Relaxed structures: Hf4SeS

In Hf4SeS, a fraction x of the Se atoms was replaced by Te. Every composition used one cell of 12 atoms with 2 of these sites, and the atoms and the lattice relaxed.

Hf4SeS (Amm2), relaxed in r2SCAN:
{"group": "Amm2", "cell": {"a": 11.987, "b": 3.406, "c": 5.911}, "sites": [["Hf", "4c", 0.1592, 0, 0.0002], ["Hf", "4c", 0.353, 0, 0.3331], ["S", "2b", 0.5, 0, 0.6663], ["Se", "2a", 0, 0, 0.667]]}

Hf4SeS (Amm2), relaxed in PBEsol:
{"group": "Amm2", "cell": {"a": 11.929, "b": 3.367, "c": 5.841}, "sites": [["Hf", "4c", 0.159, 0, 0.0002], ["Hf", "4c", 0.3541, 0, 0.3332], ["S", "2b", 0.5, 0, 0.6663], ["Se", "2a", 0, 0, 0.667]]}

Hf8TeSeS2 (Imm2), relaxed in PBEsol:
{"group": "Imm2", "cell": {"a": 3.394, "b": 24.223, "c": 5.885}, "sites": [["Hf", "4d", 0, 0.0843, 0.0079], ["Hf", "4d", 0, 0.1777, 0.6659], ["Hf", "4d", 0, 0.321, 0.6678], ["Hf", "4d", 0, 0.4182, 0.9911], ["S", "4d", 0, 0.2503, 0.3336], ["Se", "2a", 0, 0, 0.3319], ["Te", "2b", 0, 0.5, 0.3355]]}

Hf4TeS (Amm2), relaxed in r2SCAN:
{"group": "Amm2", "cell": {"a": 12.337, "b": 3.46, "c": 6.001}, "sites": [["Hf", "4c", 0.1719, 0, 0.0002], ["Hf", "4c", 0.358, 0, 0.3332], ["S", "2b", 0.5, 0, 0.6664], ["Te", "2a", 0, 0, 0.6669]]}

Hf4TeS (Amm2), relaxed in PBEsol:
{"group": "Amm2", "cell": {"a": 12.279, "b": 3.418, "c": 5.922}, "sites": [["Hf", "4c", 0.1724, 0, 0.0001], ["Hf", "4c", 0.3592, 0, 0.3332], ["S", "2b", 0.5, 0, 0.6666], ["Te", "2a", 0, 0, 0.6667]]}
